Relaxed structures: TaNi2Al3

In TaNi2Al3, a fraction x of the Al atoms was replaced by Ge. Every composition used one cell of 12 atoms with 6 of these sites, and the atoms and the lattice relaxed.

TaNi2Al3 (P4/mmm), relaxed in SCAN+rVV10 (VASP):
{"group": "P4/mmm", "cell": {"a": 2.831, "c": 9.758}, "sites": [["Al", "1d", 0.5, 0.5, 0.5], ["Al", "2h", 0.5, 0.5, 0.208], ["Ni", "2g", 0, 0, 0.3514], ["Ta", "1a", 0, 0, 0]]}

TaNi2Al3 (P4/mmm), relaxed in HSE06 (our DFT code):
{"group": "P4/mmm", "cell": {"a": 2.855, "c": 9.793}, "sites": [["Al", "1d", 0.5, 0.5, 0.5], ["Al", "2h", 0.5, 0.5, 0.2075], ["Ni", "2g", 0, 0, 0.3512], ["Ta", "1a", 0, 0, 0]]}

Ta2Ni4Al5Ge (I4/mmm), relaxed in PBEsol (our DFT code):
{"group": "I4/mmm", "cell": {"a": 3.988, "c": 20.033}, "sites": [["Al", "2a", 0, 0, 0], ["Al", "4e", 0, 0, 0.1468], ["Al", "4e", 0, 0, 0.3523], ["Ge", "2b", 0, 0, 0.5], ["Ni", "8g", 0, 0.5, 0.0725], ["Ta", "4d", 0, 0.5, 0.25]]}

Ta2Ni4Al5Ge (I4/mmm), relaxed in HSE06 (our DFT code):
{"group": "I4/mmm", "cell": {"a": 4.001, "c": 20.023}, "sites": [["Al", "2a", 0, 0, 0], ["Al", "4e", 0, 0, 0.1465], ["Al", "4e", 0, 0, 0.3529], ["Ge", "2b", 0, 0, 0.5], ["Ni", "8g", 0, 0.5, 0.0725], ["Ta", "4d", 0, 0.5, 0.25]]}

Ta2Ni4Al3Ge3 (I4/mmm), relaxed in PBEsol (our DFT code):
{"group": "I4/mmm", "cell": {"a": 4.017, "c": 19.788}, "sites": [["Al", "2a", 0, 0, 0], ["Al", "4e", 0, 0, 0.3531], ["Ge", "2b", 0, 0, 0.5], ["Ge", "4e", 0, 0, 0.1494], ["Ni", "8g", 0, 0.5, 0.0732], ["Ta", "4d", 0, 0.5, 0.25]]}

Ta2Ni4Al3Ge3 (I4/mmm), relaxed in SCAN+rVV10 (VASP):
{"group": "I4/mmm", "cell": {"a": 4.008, "c": 19.546}, "sites": [["Al", "2a", 0, 0, 0], ["Al", "4e", 0, 0, 0.3542], ["Ge", "2b", 0, 0, 0.5], ["Ge", "4e", 0, 0, 0.1484], ["Ni", "8g", 0, 0.5, 0.0736], ["Ta", "4d", 0, 0.5, 0.25]]}

Ta2Ni4Al3Ge3 (I4/mmm), relaxed in HSE06 (our DFT code):
{"group": "I4/mmm", "cell": {"a": 4.021, "c": 19.842}, "sites": [["Al", "2a", 0, 0, 0], ["Al", "4e", 0, 0, 0.3542], ["Ge", "2b", 0, 0, 0.5], ["Ge", "4e", 0, 0, 0.1493], ["Ni", "8g", 0, 0.5, 0.0727], ["Ta", "4d", 0, 0.5, 0.25]]}

Ta2Ni4AlGe5 (I4/mmm), unstable to distortion according to a learned potential, relaxed in r2SCAN (our DFT code):
{"group": "I4/mmm", "cell": {"a": 4.123, "c": 19.327}, "sites": [["Al", "2a", 0, 0, 0], ["Ge", "2b", 0, 0, 0.5], ["Ge", "4e", 0, 0, 0.1477], ["Ge", "4e", 0, 0, 0.3498], ["Ni", "8g", 0, 0.5, 0.0731], ["Ta", "4d", 0, 0.5, 0.25]]}

Ta2Ni4AlGe5 (I4/mmm), unstable to distortion according to a learned potential, relaxed in PBEsol (our DFT code):
{"group": "I4/mmm", "cell": {"a": 4.104, "c": 19.346}, "sites": [["Al", "2a", 0, 0, 0], ["Ge", "2b", 0, 0, 0.5], ["Ge", "4e", 0, 0, 0.1484], ["Ge", "4e", 0, 0, 0.3494], ["Ni", "8g", 0, 0.5, 0.0733], ["Ta", "4d", 0, 0.5, 0.25]]}

TaNi2Ge3 (P4/mmm), relaxed in r2SCAN (our DFT code):
{"group": "P4/mmm", "cell": {"a": 2.926, "c": 10.014}, "sites": [["Ge", "1d", 0.5, 0.5, 0.5], ["Ge", "2h", 0.5, 0.5, 0.1922], ["Ni", "2g", 0, 0, 0.3176], ["Ta", "1a", 0, 0, 0]]}

TaNi2Ge3 (P4/mmm), relaxed in PBEsol (our DFT code):
{"group": "P4/mmm", "cell": {"a": 2.924, "c": 9.853}, "sites": [["Ge", "1d", 0.5, 0.5, 0.5], ["Ge", "2h", 0.5, 0.5, 0.1926], ["Ni", "2g", 0, 0, 0.3218], ["Ta", "1a", 0, 0, 0]]}

TaNi2Ge3 (P4/mmm), relaxed in SCAN+rVV10 (VASP):
{"group": "P4/mmm", "cell": {"a": 2.903, "c": 9.863}, "sites": [["Ge", "1d", 0.5, 0.5, 0.5], ["Ge", "2h", 0.5, 0.5, 0.1933], ["Ni", "2g", 0, 0, 0.3213], ["Ta", "1a", 0, 0, 0]]}

TaNi2Ge3 (P4/mmm), relaxed in HSE06 (our DFT code):
{"group": "P4/mmm", "cell": {"a": 2.923, "c": 10.055}, "sites": [["Ge", "1d", 0.5, 0.5, 0.5], ["Ge", "2h", 0.5, 0.5, 0.1928], ["Ni", "2g", 0, 0, 0.3152], ["Ta", "1a", 0, 0, 0]]}
